Relaxed structures: CsBi

Shear strain was applied to CsBi between [001] and [010]. The strain is the decrease of the right angle between them, in hundredths of a radian. Only the atoms relaxed in the strained cells.

CsBi (P21/c), +2.25% shear strain between [001] and [010], relaxed in PBE:
{"group": "P-1", "cell": {"a": 7.866, "b": 14.775, "c": 15.798, "alpha": 67.07, "beta": 89.5, "gamma": 88.71}, "sites": [["Bi", "2i", 0.0677, 0.2706, 0.5954], ["Bi", "2i", 0.1235, 0.3027, 0.074], ["Bi", "2i", 0.1318, 0.8598, 0.9046], ["Bi", "2i", 0.193, 0.8728, 0.4268], ["Bi", "2i", 0.3013, 0.3729, 0.4301], ["Bi", "2i", 0.3629, 0.3588, 0.9077], ["Bi", "2i", 0.3695, 0.8039, 0.071], ["Bi", "2i", 0.4286, 0.7708, 0.5923], ["Cs", "2i", 0.082, 0.1842, 0.3468], ["Cs", "2i", 0.1142, 0.1497, 0.8703], ["Cs", "2i", 0.1487, 0.5465, 0.1401], ["Cs", "2i", 0.1912, 0.5335, 0.6073], ["Cs", "2i", 0.3117, 0.0323, 0.6079], ["Cs", "2i", 0.3556, 0.0445, 0.1409], ["Cs", "2i", 0.3931, 0.6512, 0.868], ["Cs", "2i", 0.4205, 0.684, 0.3443]]}

CsBi (P21/c), +6.75% shear strain between [001] and [010], relaxed in PBE:
{"group": "P-1", "cell": {"a": 7.87, "b": 14.783, "c": 15.799, "alpha": 67.06, "beta": 88.49, "gamma": 86.13}, "sites": [["Bi", "2i", 0.0682, 0.2724, 0.6], ["Bi", "2i", 0.1115, 0.2975, 0.0825], ["Bi", "2i", 0.1329, 0.8635, 0.9004], ["Bi", "2i", 0.183, 0.8728, 0.4188], ["Bi", "2i", 0.3007, 0.372, 0.4343], ["Bi", "2i", 0.3516, 0.3593, 0.9158], ["Bi", "2i", 0.3695, 0.8026, 0.0673], ["Bi", "2i", 0.4207, 0.7744, 0.5847], ["Cs", "2i", 0.0868, 0.1812, 0.3542], ["Cs", "2i", 0.1178, 0.1511, 0.8734], ["Cs", "2i", 0.1541, 0.5478, 0.134], ["Cs", "2i", 0.1897, 0.5368, 0.6072], ["Cs", "2i", 0.3182, 0.0309, 0.6139], ["Cs", "2i", 0.3547, 0.0398, 0.1409], ["Cs", "2i", 0.4027, 0.6556, 0.8609], ["Cs", "2i", 0.4211, 0.6807, 0.341]]}
